Relaxed structures: NiAl

In NiAl, every Ni atom was replaced by Co, Pd or Ir. Each began in the structure of NiAl, and the atoms and the lattice relaxed within its symmetry.

CoAl (Pm-3m), spin-polarized, relaxed in PBEsol (Quantum ESPRESSO):
{"group": "Pm-3m", "cell": {"a": 2.822}, "sites": [["Al", "1b", 0.5, 0.5, 0.5], ["Co", "1a", 0, 0, 0]]}

CoAl (Pm-3m), spin-polarized, relaxed in rSCAN (VASP):
{"group": "Pm-3m", "cell": {"a": 2.82}, "sites": [["Al", "1b", 0.5, 0.5, 0.5], ["Co", "1a", 0, 0, 0]]}

PdAl (Pm-3m), held on the lattice of NiAl, relaxed in r2SCAN (VASP):
{"group": "Pm-3m", "cell": {"a": 2.862}, "sites": [["Al", "1b", 0.5, 0.5, 0.5], ["Pd", "1a", 0, 0, 0]]}

PdAl (Pm-3m), held on the lattice of NiAl, relaxed in PBEsol (Quantum ESPRESSO):
{"group": "Pm-3m", "cell": {"a": 2.866}, "sites": [["Al", "1b", 0.5, 0.5, 0.5], ["Pd", "1a", 0, 0, 0]]}

PdAl (Pm-3m), held on the lattice of NiAl, relaxed in rSCAN (VASP):
{"group": "Pm-3m", "cell": {"a": 2.859}, "sites": [["Al", "1b", 0.5, 0.5, 0.5], ["Pd", "1a", 0, 0, 0]]}

PdAl (Pm-3m), held on the lattice of NiAl, relaxed in PBE (SIESTA):
{"group": "Pm-3m", "cell": {"a": 2.889}, "sites": [["Al", "1b", 0.5, 0.5, 0.5], ["Pd", "1a", 0, 0, 0]]}
